Crystal record: Mn2FeNbO6 (R3)

The starting structure is Materials Project mp-1221840.

Method
VASP relaxed the atoms and the lattice in PBE+U, with PBE PAW potentials (O, Mn_pv, Fe_pv, Nb_pv), a 520 eV cutoff, Gaussian smearing of 0.05 eV, U = 3.9 eV on Mn d, U = 5.3 eV on Fe d and 5×5×5 k-points along the computed cell's own vectors. r2SCAN was run once at that geometry, with no U, from the same starting spins. The spins are collinear and spin–orbit coupling is left out, so no moment has an orbital part. An atom's moment is the part within a sphere round it, so the atoms' moments needn't add up to the cell's. In a test, such moments on V to Ni lay typically 0.2 to 0.4 μB from measured ordered moments. In a test, a search of spin orders like the one below ended with antiparallel spins for three in four known antiferromagnets, and with parallel ones for seven in eight ferromagnets.

Computing times, on virtual CPUs of a shared Intel Xeon server
Method | k-points | Work | Runs | Total CPU time
PBE+U (VASP) | 5×5×5 | 1 cell of 10 atoms, relaxed | 7 | 20 min
r2SCAN (VASP) | 5×5×5 | 1 cell of 10 atoms, fixed geometry | 1 | 9.8 min
A total includes any relaxation, mostly from another method's geometry, and further runs for band edges, spin states, other properties or references, whose cells and meshes can differ.

The PBE+U formation energy is against the pure elements, each relaxed by the same method but with no U on Mn or Fe. It includes the fitted corrections of Wang et al. (2021) that the Materials Project uses: −0.687 eV for each O, −1.668 eV for each Mn and −2.256 eV for each Fe. In a test on known compounds, such values lay typically 0.05 eV per atom from measured enthalpies, and over 0.18 in one case of ten. It doesn't show whether the crystal is stable against other compounds.

Results
Net spin moment of the 10-atom cell: PBE+U gives 5.00 μB, r2SCAN gives 5.00 μB
Formation energy: PBE+U gives −2.304 eV/atom
Volume: PBE+U gives 11.59 Å³ per atom

In PBE+U the state given has antiparallel spins that don't cancel, and a gap at the computed k-points. Its spins started with sizes of 5 μB on Mn and 5 μB on Fe. The crystal was first relaxed from a start with parallel spins, and two other patterns of signs were then tried at that geometry. The lower lay 52 meV per atom of Fe or Mn below the first state, so it was relaxed in its turn and is the one given. The first had parallel spins, with a net moment of 15.00 μB for this cell. An order that wasn't tried may lie lower. The relaxation kept the symmetry of the atoms and their starting spins. Any distortions of under 0.02 Å were then averaged out.

Structure
The crystal is trigonal, R3 (No. 146, hexagonal axes), with a = 5.322 Å, c = 14.175 Å. These and the sites are of the conventional cell, and the computed one has 10 atoms.

Element | Site | Position | Spin moment in PBE+U (μB) | Spin moment in r2SCAN (μB)
O | 9b | 0.0097, 0.3842, 0.0481 | 0.04 | 0.05
O | 9b | 0.3500, 0.2979, 0.2139 | 0.12 | 0.14
Mn | 3a | 0, 0, 0.5013 | −4.56 | −4.41
Mn | 3a | 0, 0, 0.9954 | 4.59 | 4.49
Fe | 3a | 0, 0, 0.2785 | 4.27 | 4.06
Nb | 3a | 0, 0, 0.7807 | 0.12 | 0.16